Relaxed structures: HfSnS2Se2

In a sheet of HfSnS2Se2, every Hf atom was replaced by Ti or Zr. Each began in the structure of HfSnS2Se2, and the atoms and the in-plane lattice relaxed within its symmetry.

A sheet of HfSnS2Se2, relaxed in LDA (VASP):
6
Lattice="3.6183 0 0 0 6.4203 0 0 0 16.2547" pbc="T T F"
Se 0 4.234 6.503
S 1.809 1.114 6.703
Sn 0 0 8.127
Hf 1.809 3.21 8.127
S 1.809 5.307 9.552
Se 0 2.187 9.751

A sheet of TiSnS2Se2, relaxed in LDA (VASP):
6
Lattice="3.4831 0 0 0 6.3178 0 0 0 16.2311" pbc="T T F"
Se 0 4.122 6.535
S 1.742 1.196 6.706
Sn 0 0 8.116
Ti 1.742 3.159 8.116
S 1.742 5.122 9.525
Se 0 2.196 9.696

A sheet of ZrSnS2Se2, relaxed in LDA (VASP):
6
Lattice="3.6243 0 0 0 6.469 0 0 0 16.3029" pbc="T T F"
Se 0 4.282 6.513
S 1.812 1.102 6.724
Sn 0 0 8.151
Zr 1.812 3.235 8.151
S 1.812 5.367 9.579
Se 0 2.187 9.79

A sheet of TiSnS2Se2, held on the lattice of HfSnS2Se2, relaxed in LDA (VASP):
6
Lattice="3.6131 0 0 0 6.4294 0 0 0 16.2547" pbc="T T F"
Se 0 4.183 6.587
S 1.807 1.213 6.76
Sn 0 0 8.127
Ti 1.807 3.215 8.127
S 1.807 5.217 9.495
Se 0 2.246 9.667
